HfCuAl (Immm)

This crystal was built from HfCuZn (Immm) by replacing Zn by Al.

The geometry is from r2SCAN (500 eV cutoff) under symmetry constraints. Values from PBEsol follow a separate relaxation.

Computing times, on virtual CPUs of a shared AMD EPYC server
Method | k-points | One run
r2SCAN | 11×11×11 | 1.8 min on 1 CPU
PBEsol | 11×11×11 | 74 s on 1 CPU
r2SCAN+SOC | 11×11×11 | 78 s on 4 CPUs
HSE06 | 9×9×9 | 54 s on 8 CPUs
One run is the wall time to compute the 6-atom cell from scratch, at fixed geometry with those k-points, plus any analysis of its bands, orbitals and charges, which differs between methods.

A machine-learned potential finds that this structure, once disturbed, distorts and gains at least 17 meV per atom. The plasma energy is the unscreened one, from the bands' slopes on the Fermi surface, which was sampled on a fine grid of its own, and not on the k-mesh. It is not the plasmon's energy, which is shifted by transitions between bands. Among metals that have been measured, Drude fits to optical data mostly come within 10% of such values for simple and noble metals. They are up to about 40% lower for transition metals and their compounds, and lower still for strongly correlated ones. The mean over directions is a root mean square. Spin-orbit coupling can matter with Hf: in tests on metals with 5d elements, it lowered the plasma energy by 5% typically and 17% at most. The product ρλ of resistivity and mean free path follows from the Fermi surface alone, which was sampled on a fine grid of its own, and not on the k-mesh. It assumes one mean free path λ for all electrons, and gives neither ρ nor λ by itself. The smaller it is, the less resistivity a thin film's or wire's surfaces add. As a guide to real films it is rough: among metals that have been measured, fits to resistivity against thickness match it for some, and are larger for most, at times tenfold. The mean over directions is a harmonic one. Spin-orbit coupling can matter with Hf: in tests on W and Pt, it raised ρλ by 10 to 25%.

The crystal is orthorhombic (Immm). Its primitive cell in JSON:
{"lattice_angstrom": [[-2.1068, 3.085, 3.7635], [2.1068, -3.085, 3.7635], [2.1068, 3.085, -3.7635]], "species": ["Cu", "Cu", "Al", "Al", "Hf", "Hf"], "fractional": [[0.3363, 0.3363, 0.0], [0.6637, 0.6637, 0.0], [0.1728, 0.6728, 0.5], [0.8272, 0.3272, 0.5], [0.2548, 0.0, 0.2548], [0.7452, 0.0, 0.7452]]}

Property | r2SCAN | PBEsol
Formation energy (eV/atom) | −0.335 | −0.311
Volume per atom (Å³) | 16.31 | 16.06
Drude plasma energy (mean over directions), in eV | 4.41 | 4.37
Resistivity times mean free path, ρλ (mean over directions), in 10⁻¹⁶ Ω m² | 11.8 | 11.1

It has no band gap in r2SCAN. It has none in HSE06 either.

At 0 K, PBEsol finds it unstable, with imaginary vibration at the zone centre (down to 58i cm⁻¹).